AgTlVO4 (Pnma)

The starting structure is that of AgCuVO4 (Pnma), with Cu replaced by Ag, and Ag replaced by Tl.

VASP relaxed the atoms and the lattice in PBE+U, with PBE PAW potentials (O, V_pv, Ag, Tl_d), a 520 eV cutoff, Gaussian smearing of 0.05 eV, U = 3.25 eV on V d and 3×3×3 k-points along the computed cell's own vectors. r2SCAN was run once at that geometry, with no U, from the same starting spins. The spins are collinear and spin–orbit coupling is left out, so no moment has an orbital part. An atom's moment is the part within a sphere round it, so the atoms' moments needn't add up to the cell's.

Computing times, on virtual CPUs of a shared server
Method | k-points | Work | Runs | Total CPU time
PBE+U (VASP) | 3×3×3 | 1 cell of 28 atoms, relaxed | 6 | 3.2 h
r2SCAN (VASP) | 3×3×3 | 1 cell of 28 atoms, fixed geometry | 1 | 74 min
A total includes any relaxation, mostly from another method's geometry, and further runs for band edges, spin states, other properties or references, whose cells and meshes can differ.

The atoms moved far, or the cell changed much in shape, as it relaxed. So its bonds may not be those of the starting structure. The PBE+U formation energy is against the pure elements, each relaxed by the same method but with no U on V. It includes the fitted corrections of Wang et al. (2021) that the Materials Project uses: −0.687 eV for each O and −1.700 eV for each V. In a test on known compounds, such values lay typically 0.05 eV per atom from measured enthalpies, and over 0.18 in one case of ten. It doesn't show whether the crystal is stable against other compounds.

Net spin moment of the 28-atom cell: PBE+U gives 0.00 μB, r2SCAN gives 0.01 μB
Formation energy: PBE+U gives −1.542 eV/atom
Volume: PBE+U gives 17.08 Å³ per atom

In PBE+U the state given has no atom with a moment of 0.1 μB or more, and a gap at the computed k-points. Its spins started with sizes of 3 μB on V. The crystal was first relaxed from a start with parallel spins, and two other patterns of signs were then tried at that geometry. Both ended with much the same moments as the first. An order that wasn't tried may lie lower. The relaxation kept the symmetry of the atoms and their starting spins. Any distortions of under 0.02 Å were then averaged out.

The crystal is orthorhombic (Pnma). Its 28-atom cell in extended XYZ format, in Å:
28
Lattice="8.5682 0 0 0 7.8478 0 0 0 7.1138" pbc="T T T"
O 7.601 5.886 6.795
O 5.251 1.962 3.238
O 0.967 1.962 0.319
O 3.317 5.886 3.876
O 8.018 1.962 3.796
O 4.834 5.886 0.239
O 0.55 5.886 3.318
O 3.734 1.962 6.875
O 5.668 4.445 5.076
O 7.184 3.403 1.519
O 2.9 0.521 2.038
O 1.384 7.327 5.595
O 2.9 3.403 2.038
O 1.384 4.445 5.595
O 5.668 7.327 5.076
O 7.184 0.521 1.519
V 5.903 5.886 6.055
V 6.95 1.962 2.498
V 2.665 1.962 1.059
V 1.619 5.886 4.616
Ag 4.284 0 3.557
Ag 0 0 0
Ag 4.284 3.924 3.557
Ag 0 3.924 0
Tl 6.711 5.886 2.478
Tl 6.142 1.962 6.035
Tl 1.858 1.962 4.636
Tl 2.427 5.886 1.079

Spin moments in μB, in the same order of atoms:
PBE+U: 0.00 0.00 0.00 0.00 0.00 0.00 0.00 0.00 0.00 0.00 0.00 0.00 0.00 0.00 0.00 0.00 0.00 0.00 0.00 0.00 0.00 0.00 0.00 0.00 0.00 0.00 0.00 0.00
r2SCAN: 0.00 0.00 0.00 0.00 0.00 0.00 0.00 0.00 0.00 0.00 0.00 0.00 0.00 0.00 0.00 0.00 0.00 0.00 0.00 0.00 0.00 0.00 0.00 0.00 0.00 0.00 0.00 0.00